Relaxed structures: PtNi2Cu4

The amount of Fe in PtNi2Cu4 was varied, by putting it in place of one Ni atom (site 1 of 2) in cells of 28 and 14 atoms. In each cell the atoms and the lattice relaxed.

PtNi2Cu4 (R3m), spin-polarized, relaxed in PBEsol:
{"group": "R3m", "cell": {"a": 2.578, "c": 42.968}, "sites": [["Cu", "3a", 0, 0, 0.1464], ["Cu", "3a", 0, 0, 0.2851], ["Cu", "3a", 0, 0, 0.7102], ["Cu", "3a", 0, 0, 0.8598], ["Ni", "3a", 0, 0, 0.5724], ["Ni", "3a", 0, 0, 0.9978], ["Pt", "3a", 0, 0, 0.4283]]}

Fe substituting for Ni (site 1 of 2) in PtNi2Cu4 (R3m), 12.5% Fe, spin-polarized, relaxed in PBEsol:
{"group": "R3m", "cell": {"a": 5.162, "c": 43.078}, "sites": [["Cu", "3a", 0, 0, 0.1464], ["Cu", "3a", 0, 0, 0.285], ["Cu", "3a", 0, 0, 0.7104], ["Cu", "3a", 0, 0, 0.8598], ["Cu", "9b", 0.0002, 0.5001, 0.8597], ["Cu", "9b", 0.0015, 0.5007, 0.2847], ["Cu", "9b", 0.1668, 0.3336, 0.4798], ["Cu", "9b", 0.1672, 0.3344, 0.0441], ["Fe", "3a", 0, 0, 0.9977], ["Ni", "3a", 0, 0, 0.5719], ["Ni", "9b", 0.1667, 0.3334, 0.3312], ["Ni", "9b", 0.167, 0.3341, 0.9056], ["Pt", "3a", 0, 0, 0.4287], ["Pt", "9b", 0.0001, 0.5001, 0.4285]]}

Fe substituting for Ni (site 1 of 2) in PtNi2Cu4 (R3m), 25% Fe, spin-polarized, relaxed in PBEsol:
14
Lattice="1.2904 2.2351 0 -1.2904 2.2351 0 -1.2904 -0.745 28.774" pbc="T T T"
Fe -1.29 2.235 0.095
Cu 0 2.98 2.144
Ni 0 1.49 4.127
Cu -1.29 2.235 6.101
Cu 0 2.98 8.108
Pt 0 1.49 10.31
Cu -1.29 2.235 12.515
Ni -1.29 0.745 14.482
Cu 0 1.49 16.455
Ni -1.29 2.235 18.433
Cu -1.29 0.745 20.403
Cu 0 1.49 22.411
Pt -1.29 2.235 24.617
Cu -1.29 0.745 26.829
